Relaxed structures: Cd2SSe

One point defect at a time was put into Cd2SSe: Cd vacancy (next to 3 S and 1 Se); Cd vacancy (next to 1 S and 3 Se); S interstitial. The perfect cell has 36 atoms. Its lattice was held, and the atoms relaxed.

A neutral Cd vacancy (next to 3 S and 1 Se) in Cd2SSe (P3m1), 36-atom cell, relaxed in r2SCAN (VASP):
{"group": "R3m", "cell": {"a": 12.757, "c": 20.809}, "sites": [["Cd", "3a", 0, 0, 0.2189], ["Cd", "3a", 0, 0, 0.5501], ["Cd", "9b", 0.2114, 0.1057, 0.0585], ["Cd", "9b", 0.2206, 0.1103, 0.7307], ["Cd", "9b", 0.2211, 0.4422, 0.0591], ["Cd", "18c", 0.0053, 0.3361, 0.5504], ["S", "9b", 0.2197, 0.1098, 0.8499], ["S", "9b", 0.2217, 0.4435, 0.1816], ["S", "9b", 0.2219, 0.1109, 0.1814], ["Se", "3a", 0, 0, 0.002], ["Se", "3a", 0, 0, 0.3475], ["Se", "3a", 0, 0, 0.6791], ["Se", "18c", 0.0008, 0.3354, 0.3469]]}

A neutral Cd vacancy (next to 1 S and 3 Se) in Cd2SSe (P3m1), 36-atom cell, relaxed in r2SCAN (VASP):
{"group": "R3m", "cell": {"a": 12.757, "c": 20.809}, "sites": [["Cd", "3a", 0, 0, 0.2801], ["Cd", "3a", 0, 0, 0.6153], ["Cd", "9b", 0.1066, 0.2132, 0.1063], ["Cd", "9b", 0.1101, 0.555, 0.1061], ["Cd", "9b", 0.111, 0.5555, 0.4439], ["Cd", "18c", 0.0024, 0.3271, 0.9472], ["S", "3a", 0, 0, 0.065], ["S", "3a", 0, 0, 0.4032], ["S", "3a", 0, 0, 0.7367], ["S", "18c", 0.0013, 0.3344, 0.7371], ["Se", "9b", 0.101, 0.202, 0.9044], ["Se", "9b", 0.1088, 0.5544, 0.9029], ["Se", "9b", 0.1106, 0.5553, 0.235]]}

A neutral Cd vacancy (next to 1 S and 3 Se) in Cd2SSe (P3m1), 36-atom cell, relaxed in PBEsol (VASP):
{"group": "R3m", "cell": {"a": 12.646, "c": 20.651}, "sites": [["Cd", "3a", 0, 0, 0.2804], ["Cd", "3a", 0, 0, 0.6155], ["Cd", "9b", 0.1062, 0.2124, 0.1064], ["Cd", "9b", 0.1098, 0.5549, 0.1058], ["Cd", "9b", 0.1109, 0.5554, 0.4444], ["Cd", "18c", 0.0031, 0.3264, 0.9472], ["S", "3a", 0, 0, 0.063], ["S", "3a", 0, 0, 0.4033], ["S", "3a", 0, 0, 0.7368], ["S", "18c", 0.0017, 0.3347, 0.737], ["Se", "9b", 0.0984, 0.1968, 0.9049], ["Se", "9b", 0.1087, 0.5543, 0.9029], ["Se", "9b", 0.1103, 0.5551, 0.2348]]}

A neutral S interstitial in Cd2SSe (P3m1), 36-atom cell, relaxed in r2SCAN (VASP):
37
Lattice="6.3787 -3.6828 6.9362 0 -7.3655 -6.9362 6.3787 3.6828 -6.9362" pbc="T T T"
Se 8.455 -4.841 -11.341
Se 4.252 -4.904 -11.244
Se 6.456 -1.135 -11.144
S 4.252 -2.48 -7.853
S 2.121 -6.114 -7.792
S 6.384 -6.114 -7.792
S 8.484 -2.409 -7.803
S 6.453 1.116 -7.737
S 10.631 -5.671 -6.958
Cd 4.252 -4.905 -7.045
Cd 6.354 -1.303 -7.004
Cd 8.289 -4.737 -6.848
Se 10.631 -1.362 -4.489
Se 6.429 -8.523 -4.404
Se 4.252 -4.863 -4.376
Se 2.137 -1.206 -4.337
Se 6.368 -1.206 -4.337
Se 8.427 -4.818 -4.208
Cd 10.631 -6.066 -3.533
Cd 2.174 -6.114 -3.385
Cd 6.331 -6.114 -3.385
Cd 4.252 -2.428 -3.366
Cd 6.398 1.243 -3.398
Cd 8.503 -2.35 -3.315
S 10.631 0.333 -1.563
S 6.399 -6.091 -0.867
S 8.43 -2.567 -0.801
S 4.252 -2.425 -0.824
Cd 4.252 -4.921 -0.176
Cd 8.53 -4.986 -0.068
Cd 2.1 -1.197 -0.11
Cd 6.405 -1.197 -0.11
Cd 10.631 -1.631 0.045
Cd 6.594 -8.42 0.088
Cd 4.252 -2.474 3.013
Cd 8.486 -2.44 3.538
Cd 6.381 -6.033 3.621

A neutral S interstitial in Cd2SSe (P3m1), 36-atom cell, relaxed in PBEsol (VASP):
37
Lattice="6.323 -3.6506 6.8836 0 -7.3012 -6.8836 6.323 3.6506 -6.8836" pbc="T T T"
Se 8.366 -4.785 -11.255
Se 4.215 -4.868 -11.157
Se 6.387 -1.112 -11.07
S 4.215 -2.459 -7.796
S 2.095 -6.056 -7.729
S 6.336 -6.056 -7.729
S 8.421 -2.389 -7.75
S 6.402 1.101 -7.675
Cd 4.215 -4.864 -6.996
Cd 6.304 -1.301 -6.953
S 10.538 -5.703 -6.862
Cd 8.245 -4.699 -6.81
Se 6.388 -8.436 -4.372
Se 10.538 -1.325 -4.446
Se 4.215 -4.815 -4.35
Se 2.116 -1.2 -4.309
Se 6.314 -1.2 -4.309
Se 8.367 -4.763 -4.186
Cd 10.538 -6.02 -3.498
Cd 2.147 -6.043 -3.365
Cd 6.283 -6.043 -3.365
Cd 6.339 1.224 -3.363
Cd 4.215 -2.404 -3.335
Cd 8.434 -2.32 -3.282
S 10.538 0.293 -1.581
S 6.333 -6.039 -0.866
S 8.352 -2.55 -0.792
S 4.215 -2.395 -0.815
Cd 4.215 -4.866 -0.168
Cd 8.45 -4.951 -0.07
Cd 2.081 -1.181 -0.107
Cd 6.35 -1.181 -0.107
Cd 10.538 -1.638 0.048
Cd 6.508 -8.35 0.073
Cd 4.215 -2.415 2.989
Cd 8.415 -2.426 3.521
Cd 6.32 -5.97 3.602
